Relaxed structures: ScMnRh2

In ScMnRh2, a fraction x of the Rh atoms was replaced by Ni. Every composition used one cell of 8 atoms with 4 of these sites, and the atoms and the lattice relaxed.

ScMnRh2 (P4/mmm), spin-polarized, relaxed in optPBE-vdW (VASP):
{"group": "P4/mmm", "cell": {"a": 4.406, "c": 3.177}, "sites": [["Mn", "1c", 0.5, 0.5, 0], ["Rh", "2e", 0, 0.5, 0.5], ["Sc", "1a", 0, 0, 0]]}

ScMnRh2 (P4/mmm), spin-polarized, relaxed in HSE06 (our DFT code):
{"group": "P4/mmm", "cell": {"a": 4.398, "c": 3.178}, "sites": [["Mn", "1c", 0.5, 0.5, 0], ["Rh", "2e", 0, 0.5, 0.5], ["Sc", "1a", 0, 0, 0]]}

ScMnRh2 (P4/mmm), spin-polarized, relaxed in HSE12s (our DFT code):
{"group": "P4/mmm", "cell": {"a": 4.408, "c": 3.18}, "sites": [["Mn", "1c", 0.5, 0.5, 0], ["Rh", "2e", 0, 0.5, 0.5], ["Sc", "1a", 0, 0, 0]]}

Sc2Mn2NiRh3 (Fmmm), spin-polarized, relaxed in PBEsol (our DFT code):
{"group": "Fmmm", "cell": {"a": 6.385, "b": 8.471, "c": 8.53}, "sites": [["Mn", "8e", 0.25, 0.25, 0], ["Ni", "4b", 0, 0, 0.5], ["Rh", "4a", 0, 0, 0], ["Rh", "8c", 0, 0.25, 0.25], ["Sc", "8d", 0.25, 0, 0.25]]}

ScMnNiRh (Pmmm), spin-polarized, relaxed in r2SCAN (our DFT code):
{"group": "Pmmm", "cell": {"a": 3.289, "b": 4.144, "c": 4.276}, "sites": [["Mn", "1g", 0, 0.5, 0.5], ["Ni", "1d", 0.5, 0, 0.5], ["Rh", "1f", 0.5, 0.5, 0], ["Sc", "1a", 0, 0, 0]]}

ScMnNiRh (Pmmm), spin-polarized, relaxed in PBEsol (our DFT code):
{"group": "Pmmm", "cell": {"a": 3.331, "b": 4.06, "c": 4.153}, "sites": [["Mn", "1g", 0, 0.5, 0.5], ["Ni", "1d", 0.5, 0, 0.5], ["Rh", "1f", 0.5, 0.5, 0], ["Sc", "1a", 0, 0, 0]]}

ScMnNiRh (Pmmm), spin-polarized, relaxed in optPBE-vdW (VASP):
{"group": "Pmmm", "cell": {"a": 3.379, "b": 4.133, "c": 4.237}, "sites": [["Mn", "1g", 0, 0.5, 0.5], ["Ni", "1d", 0.5, 0, 0.5], ["Rh", "1f", 0.5, 0.5, 0], ["Sc", "1a", 0, 0, 0]]}

ScMnNiRh (Pmmm), spin-polarized, relaxed in HSE06 (our DFT code):
{"group": "Pmmm", "cell": {"a": 3.224, "b": 4.226, "c": 4.405}, "sites": [["Mn", "1g", 0, 0.5, 0.5], ["Ni", "1d", 0.5, 0, 0.5], ["Rh", "1f", 0.5, 0.5, 0], ["Sc", "1a", 0, 0, 0]]}

ScMnNiRh (Pmmm), spin-polarized, relaxed in HSE12s (our DFT code):
{"group": "Pmmm", "cell": {"a": 3.238, "b": 4.248, "c": 4.445}, "sites": [["Mn", "1g", 0, 0.5, 0.5], ["Ni", "1d", 0.5, 0, 0.5], ["Rh", "1f", 0.5, 0.5, 0], ["Sc", "1a", 0, 0, 0]]}

Sc2Mn2Ni3Rh (Fmmm), spin-polarized, relaxed in PBEsol (our DFT code):
{"group": "Fmmm", "cell": {"a": 6.714, "b": 8.003, "c": 8.133}, "sites": [["Mn", "8d", 0.25, 0, 0.25], ["Ni", "4a", 0, 0, 0], ["Ni", "8c", 0, 0.25, 0.25], ["Rh", "4b", 0, 0, 0.5], ["Sc", "8e", 0.25, 0.25, 0]]}

ScMnNi2 (P4/mmm), spin-polarized, relaxed in r2SCAN (our DFT code):
{"group": "P4/mmm", "cell": {"a": 4.102, "c": 3.283}, "sites": [["Mn", "1c", 0.5, 0.5, 0], ["Ni", "2e", 0, 0.5, 0.5], ["Sc", "1a", 0, 0, 0]]}

ScMnNi2 (P4/mmm), spin-polarized, relaxed in PBEsol (our DFT code) (doubtful: it relaxed to a cell whose proportions differ from the given one's by over 8%):
{"group": "P4/mmm", "cell": {"a": 3.91, "c": 3.426}, "sites": [["Mn", "1c", 0.5, 0.5, 0], ["Ni", "2e", 0, 0.5, 0.5], ["Sc", "1a", 0, 0, 0]]}

ScMnNi2 (P4/mmm), spin-polarized, relaxed in optPBE-vdW (VASP):
{"group": "P4/mmm", "cell": {"a": 4.059, "c": 3.377}, "sites": [["Mn", "1c", 0.5, 0.5, 0], ["Ni", "2e", 0, 0.5, 0.5], ["Sc", "1a", 0, 0, 0]]}

ScMnNi2 (P4/mmm), spin-polarized, relaxed in HSE06 (our DFT code):
{"group": "P4/mmm", "cell": {"a": 4.233, "c": 3.234}, "sites": [["Mn", "1c", 0.5, 0.5, 0], ["Ni", "2e", 0, 0.5, 0.5], ["Sc", "1a", 0, 0, 0]]}
